Computed properties of La2ZnGa2 (C2/m)

The starting structure is a calculated one from the Alexandria database (agm003391659).

Structure relaxed by r2SCAN in our DFT code. Also run on that structure: the hybrid HSE06 (our DFT code). Relaxed separately: PBEsol (our DFT code) and the machine-learned potential SevenNet-0.

Computing times, on virtual CPUs of a shared AMD EPYC server
Method | k-points | One run
r2SCAN (our DFT code) | 8×8×4 | 1.7 min on 2 CPUs
r2SCAN (VASP) | 8×8×4 | not given
PBEsol (our DFT code) | 8×8×4 | 91 s on 1 CPU
r2SCAN+SOC (our DFT code) | 8×8×4 | 2.4 min on 4 CPUs
HSE06 (our DFT code) | 8×8×4 | 75 s on 12 CPUs
HISS (our DFT code) | 8×8×4 | 91 s on 12 CPUs
SevenNet-0 | n/a | under 1 s on 1 CPU
One run is the wall time to compute the 10-atom cell from scratch, at fixed geometry with those k-points, plus any analysis of its bands, orbitals and charges, which differs between methods.

HSE06 tends to make a metal's bands too wide and its moments too large, so a GGA is often nearer to measurement. The density of states is a broadened average over interpolated bands, and can be 20% or more from the value at the Fermi level itself.

Property | Method and value
Formation energy (eV/atom) | r2SCAN gives −0.640, PBEsol gives −0.565, SevenNet-0 gives −0.577
Volume per atom (Å³) | r2SCAN gives 24.64, PBEsol gives 23.50, SevenNet-0 gives 25.51
Bulk modulus (GPa) | PBEsol gives 59, SevenNet-0 gives 49
Density of states at E_F (states/eV per atom) | r2SCAN gives 0.50, HSE06 gives 0.41, PBEsol gives 0.69
Shear modulus (GPa) | PBEsol gives 29, SevenNet-0 gives 11
Debye temperature from elasticity (K) | PBEsol gives 238, SevenNet-0 gives 154
Highest phonon at Γ (cm⁻¹) | PBEsol gives 193, SevenNet-0 gives 166

It has no band gap in r2SCAN. It has none in HSE06 or HISS either.

At 0 K, PBEsol finds no imaginary vibration at the zone centre.

data_La2ZnGa2
_symmetry_space_group_name_H-M 'C2/m'
_symmetry_Int_Tables_number 12
_cell_length_a 10.894
_cell_length_b 4.643
_cell_length_c 11.138
_cell_angle_alpha 90
_cell_angle_beta 119
_cell_angle_gamma 90
loop_
_atom_site_label
_atom_site_fract_x
_atom_site_fract_y
_atom_site_fract_z
Zn1 0.6211 0 0.3488
Ga1 0.0809 0 0.4413
Ga2 0.6278 0 0.1169
La1 0.3132 0 0.3367
La2 0.0841 0 0.9004